Relaxed structures: C4H6I2N2Zn

Hydrostatic pressure was applied to C4H6I2N2Zn. The atoms and the lattice relaxed at each pressure.

C4H6I2N2Zn (Cmcm), relaxed in HSE06+D3(BJ) (our DFT code):
{"group": "Cmcm", "cell": {"a": 8.607, "b": 11.066, "c": 10.548}, "sites": [["C", "8f", 0, 0.1738, 0.5589], ["C", "8f", 0, 0.27, 0.0322], ["H", "8f", 0, 0.2132, 0.6533], ["H", "16h", 0.1036, 0.1184, 0.5464], ["I", "8g", 0.2457, 0.0824, 0.25], ["N", "8f", 0, 0.3466, 0.1049], ["Zn", "4c", 0, 0.4654, 0.25]]}

C4H6I2N2Zn (Cmcm), at 2 GPa, relaxed in HSE06+D3(BJ) (our DFT code):
{"group": "Cmcm", "cell": {"a": 8.22, "b": 10.461, "c": 10.134}, "sites": [["C", "8f", 0, 0.1646, 0.5626], ["C", "8f", 0, 0.2716, 0.025], ["H", "8f", 0, 0.2004, 0.6629], ["H", "16h", 0.1087, 0.1074, 0.5461], ["I", "8g", 0.2364, 0.0973, 0.25], ["N", "8f", 0, 0.3563, 0.0962], ["Zn", "4c", 0, 0.4755, 0.25]]}

C4H6I2N2Zn (Cmcm), at 4 GPa, relaxed in r2SCAN+D3(BJ) (our DFT code):
{"group": "Cmcm", "cell": {"a": 8.05, "b": 10.07, "c": 9.995}, "sites": [["C", "8f", 0, 0.1608, 0.5638], ["C", "8f", 0, 0.2746, 0.0209], ["H", "8f", 0, 0.1938, 0.6667], ["H", "16h", 0.1112, 0.1022, 0.5451], ["I", "8g", 0.2324, 0.1055, 0.25], ["N", "8f", 0, 0.3644, 0.0915], ["Zn", "4c", 0, 0.4808, 0.25]]}

C4H6I2N2Zn (Cmcm), at 4 GPa, relaxed in HSE06+D3(BJ) (our DFT code):
{"group": "Cmcm", "cell": {"a": 8.008, "b": 10.079, "c": 9.951}, "sites": [["C", "8f", 0, 0.16, 0.5644], ["C", "8f", 0, 0.2739, 0.0203], ["H", "8f", 0, 0.1933, 0.6676], ["H", "16h", 0.1118, 0.1017, 0.5455], ["I", "8g", 0.2315, 0.1062, 0.25], ["N", "8f", 0, 0.3636, 0.0905], ["Zn", "4c", 0, 0.4812, 0.25]]}

C4H6I2N2Zn (Cmcm), at 4 GPa, relaxed in LDA (CP2K):
{"group": "Cmcm", "cell": {"a": 7.916, "b": 9.883, "c": 9.846}, "sites": [["C", "8f", 0, 0.1587, 0.5663], ["C", "8f", 0, 0.2726, 0.0195], ["H", "8f", 0, 0.1948, 0.6715], ["H", "16h", 0.1145, 0.0973, 0.5497], ["I", "8g", 0.2304, 0.1087, 0.25], ["N", "8f", 0, 0.3655, 0.0908], ["Zn", "4c", 0, 0.4794, 0.25]]}

C4H6I2N2Zn (Cmcm), at 8 GPa, relaxed in r2SCAN+D3(BJ) (our DFT code):
{"group": "Cmcm", "cell": {"a": 7.739, "b": 9.644, "c": 9.793}, "sites": [["C", "8f", 0, 0.1549, 0.5665], ["C", "8f", 0, 0.2773, 0.0138], ["H", "8f", 0, 0.1836, 0.6726], ["H", "16h", 0.116, 0.0954, 0.5447], ["I", "8g", 0.2276, 0.116, 0.25], ["N", "8f", 0, 0.3724, 0.0841], ["Zn", "4c", 0, 0.4839, 0.25]]}

C4H6I2N2Zn (Cmcm), at 8 GPa, relaxed in HSE06+D3(BJ) (our DFT code):
{"group": "Cmcm", "cell": {"a": 7.688, "b": 9.64, "c": 9.758}, "sites": [["C", "8f", 0, 0.154, 0.5668], ["C", "8f", 0, 0.2768, 0.0133], ["H", "8f", 0, 0.183, 0.6731], ["H", "16h", 0.1168, 0.0949, 0.5446], ["I", "8g", 0.2265, 0.117, 0.25], ["N", "8f", 0, 0.3719, 0.0829], ["Zn", "4c", 0, 0.4843, 0.25]]}

C4H6I2N2Zn (Cmcm), at 8 GPa, relaxed in LDA (CP2K):
{"group": "Cmcm", "cell": {"a": 7.636, "b": 9.481, "c": 9.67}, "sites": [["C", "8f", 0, 0.1531, 0.5681], ["C", "8f", 0, 0.2759, 0.0127], ["H", "8f", 0, 0.1844, 0.6766], ["H", "16h", 0.1191, 0.0909, 0.5482], ["I", "8g", 0.2263, 0.1192, 0.25], ["N", "8f", 0, 0.3742, 0.0832], ["Zn", "4c", 0, 0.4825, 0.25]]}
